Relaxed structures: TiMo3

Biaxial strain was applied to TiMo3 in the (111) plane. Positive strain is tensile. The atoms and the rest of the lattice relaxed, so that the only stress is the imposed one.

TiMo3 (Fm-3m), relaxed in BEEF-vdW (VASP):
{"group": "Fm-3m", "cell": {"a": 6.322}, "sites": [["Mo", "4b", 0, 0, 0.5], ["Mo", "8c", 0.25, 0.25, 0.25], ["Ti", "4a", 0, 0, 0]]}

TiMo3 (Fm-3m), +1% biaxial strain in the (111) plane, relaxed in r2SCAN (VASP):
{"group": "R-3m", "cell": {"a": 4.497, "c": 10.776}, "sites": [["Mo", "3b", 0, 0, 0.5], ["Mo", "6c", 0, 0, 0.2501], ["Ti", "3a", 0, 0, 0]]}

TiMo3 (Fm-3m), +1% biaxial strain in the (111) plane, relaxed in PBEsol (VASP):
{"group": "R-3m", "cell": {"a": 4.46, "c": 10.694}, "sites": [["Mo", "3b", 0, 0, 0.5], ["Mo", "6c", 0, 0, 0.25], ["Ti", "3a", 0, 0, 0]]}

TiMo3 (Fm-3m), +1% biaxial strain in the (111) plane, relaxed in BEEF-vdW (VASP):
{"group": "R-3m", "cell": {"a": 4.515, "c": 10.828}, "sites": [["Mo", "3b", 0, 0, 0.5], ["Mo", "6c", 0, 0, 0.25], ["Ti", "3a", 0, 0, 0]]}

TiMo3 (Fm-3m), +2% biaxial strain in the (111) plane, relaxed in r2SCAN (VASP):
{"group": "R-3m", "cell": {"a": 4.542, "c": 10.667}, "sites": [["Mo", "3b", 0, 0, 0.5], ["Mo", "6c", 0, 0, 0.2501], ["Ti", "3a", 0, 0, 0]]}

TiMo3 (Fm-3m), +2% biaxial strain in the (111) plane, relaxed in PBEsol (VASP):
{"group": "R-3m", "cell": {"a": 4.504, "c": 10.588}, "sites": [["Mo", "3b", 0, 0, 0.5], ["Mo", "6c", 0, 0, 0.2499], ["Ti", "3a", 0, 0, 0]]}

TiMo3 (Fm-3m), +2% biaxial strain in the (111) plane, relaxed in BEEF-vdW (VASP):
{"group": "R-3m", "cell": {"a": 4.56, "c": 10.724}, "sites": [["Mo", "3b", 0, 0, 0.5], ["Mo", "6c", 0, 0, 0.25], ["Ti", "3a", 0, 0, 0]]}

TiMo3 (Fm-3m), +3% biaxial strain in the (111) plane, relaxed in r2SCAN (VASP):
{"group": "R-3m", "cell": {"a": 4.586, "c": 10.572}, "sites": [["Mo", "3b", 0, 0, 0.5], ["Mo", "6c", 0, 0, 0.25], ["Ti", "3a", 0, 0, 0]]}

TiMo3 (Fm-3m), +3% biaxial strain in the (111) plane, relaxed in PBEsol (VASP):
{"group": "R-3m", "cell": {"a": 4.549, "c": 10.494}, "sites": [["Mo", "3b", 0, 0, 0.5], ["Mo", "6c", 0, 0, 0.2498], ["Ti", "3a", 0, 0, 0]]}

TiMo3 (Fm-3m), +3% biaxial strain in the (111) plane, relaxed in BEEF-vdW (VASP):
{"group": "R-3m", "cell": {"a": 4.604, "c": 10.632}, "sites": [["Mo", "3b", 0, 0, 0.5], ["Mo", "6c", 0, 0, 0.25], ["Ti", "3a", 0, 0, 0]]}

TiMo3 (Fm-3m), +3% biaxial strain in the (111) plane, other dimensions held, relaxed in r2SCAN (VASP):
{"group": "R-3m", "cell": {"a": 4.586, "c": 10.906}, "sites": [["Mo", "3b", 0, 0, 0.5], ["Mo", "6c", 0, 0, 0.2503], ["Ti", "3a", 0, 0, 0]]}

TiMo3 (Fm-3m), +3% biaxial strain in the (111) plane, other dimensions held, relaxed in PBEsol (VASP):
{"group": "R-3m", "cell": {"a": 4.549, "c": 10.817}, "sites": [["Mo", "3b", 0, 0, 0.5], ["Mo", "6c", 0, 0, 0.2501], ["Ti", "3a", 0, 0, 0]]}

TiMo3 (Fm-3m), +3% biaxial strain in the (111) plane, other dimensions held, relaxed in BEEF-vdW (VASP):
{"group": "R-3m", "cell": {"a": 4.604, "c": 10.95}, "sites": [["Mo", "3b", 0, 0, 0.5], ["Mo", "6c", 0, 0, 0.2502], ["Ti", "3a", 0, 0, 0]]}
